TaRe2 (P-3m1)

This crystal was derived from TaMo2 (P-3m1; itself made from Mo by substitution) by replacing Mo by Re.

We optimised the atoms and lattice with plane-wave PBEsol, keeping the symmetry. For comparison we relaxed it with the machine-learned potential PET-OMat-S.

Computing times, on virtual CPUs of a shared Intel Xeon (Granite Rapids) server
Method | k-points | One run
PBEsol | 9×9×13 | 22 s on 1 CPU
r2SCAN | 9×9×13 | 74 s on 1 CPU
PET-OMat-S | n/a | under 1 s on 1 CPU
One run is the wall time to compute the 3-atom cell from scratch, at fixed geometry with those k-points, plus any analysis of its bands, orbitals and charges, which differs between methods.

The plasma energy is the unscreened one, from the bands' slopes on the Fermi surface, which was sampled on a fine grid of its own, and not on the k-mesh. It is not the plasmon's energy, which is shifted by transitions between bands. Among metals that have been measured, Drude fits to optical data mostly come within 10% of such values for simple and noble metals. They are up to about 40% lower for transition metals and their compounds, and lower still for strongly correlated ones. The mean over directions is a root mean square. Spin-orbit coupling can matter with Re and Ta: in tests on metals with 5d elements, it lowered the plasma energy by 5% typically and 17% at most. The resistivity is only the part that phonons cause in a perfect, ordered crystal, by the Boltzmann equation with harmonic phonons and no thermal expansion. In tests, half of 39 compounds measured 1.2 to 2 times PBEsol's, in part from their defects. A third measured more, carbides often several times as much, and a few somewhat less. Spin-orbit coupling is left out, and can matter with Re or Ta: in tests with Ta, W, Re, Ir and Pt, leaving it out put the resistivity 4 to 36% low. The mean over directions is the inverse of the mean conductivity, and is near a polycrystal's value.

The crystal is trigonal (P-3m1). Its primitive cell in POSCAR format:
TaRe2
1.0
4.4121 0 0
-2.206 3.821 0
0 0 2.7544
Re Ta
2 1
Direct
0.3333 0.6667 0.6731
0.6667 0.3333 0.3269
0 0 0

Property | PBEsol | PET-OMat-S
Formation energy (eV/atom) | −0.042 | −0.055
Volume per atom (Å³) | 15.48 | 16.01
Resistivity from phonons at 300 K (mean over directions), in μΩ cm | 13.78 | n/a
Drude plasma energy (mean over directions), in eV | 8.17 | n/a

It has no band gap in PBEsol, and the states at the Fermi level are mainly Re d and Ta d.

At 0 K, PBEsol finds no imaginary vibration in a supercell of 108 atoms.